Relaxed structures: BeSiCS

In a sheet of BeSiCS, a fraction x of the Be atoms was replaced by Zn. Every composition used one cell of 16 atoms with 4 of these sites, and the atoms and the in-plane lattice relaxed.

A sheet of Be3ZnSi4C4S4, relaxed in PBE (VASP):
16
Lattice="6.5999 0 0 -3.2999 5.7156 0 0 0 16.21" pbc="T T F"
S 1.65 4.763 6.486
S -0.001 1.906 6.564
S 3.301 1.906 6.564
S -1.65 4.761 6.564
Si -1.65 2.858 7.836
Si 1.65 2.887 7.804
Si 0.026 5.701 7.804
Si 3.274 5.701 7.804
C 1.65 2.998 9.531
C 0.121 5.646 9.531
C 3.179 5.646 9.531
C -1.65 2.858 9.566
Be 4.95 0.931 9.68
Be 0.019 3.821 9.68
Be 3.281 3.821 9.68
Zn 1.65 0.953 9.784

A sheet of BeZnSi2C2S2, relaxed in PBE (VASP) (doubtful: the result may have an error that comes from the set-up or the analysis):
16
Lattice="6.6313 0 0 -3.3157 5.8863 0 0 0 16.274" pbc="T T F"
S -1.658 4.871 6.547
S 1.658 4.871 6.547
S 0 1.947 6.646
S 3.316 1.947 6.646
Si 0 5.837 7.803
Si 3.316 5.837 7.803
Si -1.658 2.975 7.852
Si 1.658 2.975 7.852
C 0 5.732 9.54
C 3.316 5.732 9.54
C -1.658 3.091 9.589
C 1.658 3.091 9.589
Be 0 3.948 9.719
Be 3.316 3.948 9.719
Zn 1.658 1.03 9.812
Zn 4.973 1.03 9.812

A sheet of BeZn3Si4C4S4, relaxed in PBE (VASP):
16
Lattice="6.8446 0 0 -3.4223 5.9276 0 0 0 16.338" pbc="T T F"
S 3.422 1.992 6.615
S -1.725 4.932 6.615
S 1.725 4.932 6.615
S 0 1.976 6.728
Si 3.422 0 7.808
Si 1.753 2.988 7.866
Si 5.091 2.988 7.866
Si 3.422 5.879 7.866
C 3.422 0 9.545
C 1.845 3.041 9.607
C 4.999 3.041 9.607
C 3.422 5.773 9.607
Zn 1.693 0.999 9.839
Zn 5.152 0.999 9.839
Zn 0 3.93 9.839
Be 3.422 3.952 9.761

A sheet of ZnSiCS, relaxed in PBE (VASP):
16
Lattice="6.9778 0 0 -3.4889 6.043 0 0 0 16.402" pbc="T T F"
S 0 2.014 6.692
S 3.489 2.014 6.692
S -1.744 5.036 6.692
S 1.744 5.036 6.692
Si 0 0 7.873
Si 3.489 0 7.873
Si -1.744 3.021 7.873
Si 1.744 3.021 7.873
C 0 0 9.62
C 3.489 0 9.62
C -1.744 3.021 9.62
C 1.744 3.021 9.62
Zn 1.744 1.007 9.872
Zn 5.233 1.007 9.872
Zn 0 4.029 9.872
Zn 3.489 4.029 9.872
